Relaxed structures: GeBi2Sb2Te7

In GeBi2Sb2Te7, every Bi atom was replaced by Sc or In. Each began in the structure of GeBi2Sb2Te7, and the atoms and the lattice relaxed within its symmetry.

GeBi2Sb2Te7 (P3m1), relaxed in rVV10:
{"group": "P3m1", "cell": {"a": 4.418, "c": 24.092}, "sites": [["Bi", "1b", "1/3", "2/3", 0.085], ["Bi", "1c", "2/3", "1/3", 0.6567], ["Ge", "1a", 0, 0, 0.4978], ["Sb", "1b", "1/3", "2/3", 0.3435], ["Sb", "1c", "2/3", "1/3", 0.9149], ["Te", "1a", 0, 0, 0.2731], ["Te", "1a", 0, 0, 0.7306], ["Te", "1a", 0, 0, 0.9982], ["Te", "1b", "1/3", "2/3", 0.5689], ["Te", "1b", "1/3", "2/3", 0.8443], ["Te", "1c", "2/3", "1/3", 0.1592], ["Te", "1c", "2/3", "1/3", 0.4278]]}

GeSc2Sb2Te7 (P3m1), relaxed in rVV10:
{"group": "P3m1", "cell": {"a": 4.274, "c": 23.95}, "sites": [["Ge", "1a", 0, 0, 0.5001], ["Sb", "1b", "1/3", "2/3", 0.3402], ["Sb", "1c", "2/3", "1/3", 0.9147], ["Sc", "1b", "1/3", "2/3", 0.0826], ["Sc", "1c", "2/3", "1/3", 0.6573], ["Te", "1a", 0, 0, 0.0087], ["Te", "1a", 0, 0, 0.2689], ["Te", "1a", 0, 0, 0.7218], ["Te", "1b", "1/3", "2/3", 0.5823], ["Te", "1b", "1/3", "2/3", 0.8437], ["Te", "1c", "2/3", "1/3", 0.1472], ["Te", "1c", "2/3", "1/3", 0.4327]]}

GeIn2Sb2Te7 (P3m1), held on the lattice of GeBi2Sb2Te7, relaxed in rVV10:
{"group": "P3m1", "cell": {"a": 4.418, "c": 24.092}, "sites": [["Ge", "1a", 0, 0, 0.5003], ["In", "1b", "1/3", "2/3", 0.0852], ["In", "1c", "2/3", "1/3", 0.6573], ["Sb", "1b", "1/3", "2/3", 0.3432], ["Sb", "1c", "2/3", "1/3", 0.9178], ["Te", "1a", 0, 0, 0.0038], ["Te", "1a", 0, 0, 0.2724], ["Te", "1a", 0, 0, 0.7202], ["Te", "1b", "1/3", "2/3", 0.5734], ["Te", "1b", "1/3", "2/3", 0.8472], ["Te", "1c", "2/3", "1/3", 0.1489], ["Te", "1c", "2/3", "1/3", 0.4304]]}
